Hf2Nb3MoN6 (Amm2)

The starting structure is that of NbN (P6_3/mmc), with 1/3 of the Nb replaced by Hf and 1/6 of the Nb replaced by Mo in one ordered arrangement.

How was it computed?
Our DFT code relaxed the cell in r2SCAN, with our DFT code's soft PAW datasets, plane waves to 500 eV, Gaussian smearing of 0.1 eV. A copy was also relaxed with the hybrid HSE06 (our DFT code), PBEsol (our DFT code) and the machine-learned potential SevenNet-0.

Computing times, on virtual CPUs of a shared AMD EPYC server
Method | k-points | One run
r2SCAN (our DFT code) | 10×6×10 | 3.1 min on 1 CPU
r2SCAN (VASP) | 10×6×10 | not given
PBEsol (our DFT code) | 10×6×10 | 1.8 min on 1 CPU
MS-B86bl (VASP) | 10×6×10 | not given
HSE06 (our DFT code) | 10×6×10 | 89 s on 12 CPUs
SevenNet-0 | n/a | under 1 s on 1 CPU
One run is the wall time to compute the 12-atom cell from scratch, at fixed geometry with those k-points, plus any analysis of its bands, orbitals and charges, which differs between methods.

HSE06 tends to make a metal's bands too wide and its moments too large, so a GGA is often nearer to measurement. The density of states is a broadened average over interpolated bands, and can be 20% or more from the value at the Fermi level itself.

What does the calculation predict?
Property | r2SCAN | HSE06 | PBEsol | SevenNet-0
Formation energy (eV/atom) | −1.294 | −1.204 | −1.306 | −1.131
Volume per atom (Å³) | 10.85 | 10.69 | 10.63 | 11.07
Bulk modulus (GPa) | n/a | n/a | n/a | 295
Density of states within 0.4 eV of E_F (states/eV per atom) | 0.33 | 0.25 | 0.36 | n/a

It has no band gap in r2SCAN, and the states at the Fermi level are mainly Hf d and Nb d. It has none in HSE06 either.

What is known of its stability?
At 0 K, SevenNet-0 finds it unstable, with imaginary vibration in a supercell of 48 atoms (down to 60i cm⁻¹).

Where are the atoms?
data_Hf2Nb3MoN6
_symmetry_space_group_name_H-M 'Amm2'
_symmetry_Int_Tables_number 38
_cell_length_a 5.575
_cell_length_b 3.003
_cell_length_c 15.552
_cell_angle_alpha 90
_cell_angle_beta 90
_cell_angle_gamma 90
loop_
_atom_site_label
_atom_site_fract_x
_atom_site_fract_y
_atom_site_fract_z
N1 0.2598 0 0.0003
N2 0.2591 0 0.6647
N3 0.2576 0 0.3344
Nb1 0.5 0 0.2204
Nb2 0 0 0.4452
Nb3 0.5 0 0.8907
Mo1 0.5 0 0.5551
Hf1 0 0 0.1088
Hf2 0 0 0.7806